Relaxed structures: HfO2

In HfO2, every Hf atom was replaced by Ti or Sn. Each began in the structure of HfO2, and the atoms and the lattice relaxed within its symmetry.

HfO2 (Fm-3m), unstable to distortion according to a learned potential, relaxed in r2SCAN (VASP):
{"group": "Fm-3m", "cell": {"a": 5.034}, "sites": [["Hf", "4a", 0, 0, 0], ["O", "8c", 0.25, 0.25, 0.25]]}

TiO2 (Fm-3m), held on the lattice of HfO2, relaxed in r2SCAN (VASP):
{"group": "Fm-3m", "cell": {"a": 5.034}, "sites": [["O", "8c", 0.25, 0.25, 0.25], ["Ti", "4a", 0, 0, 0]]}
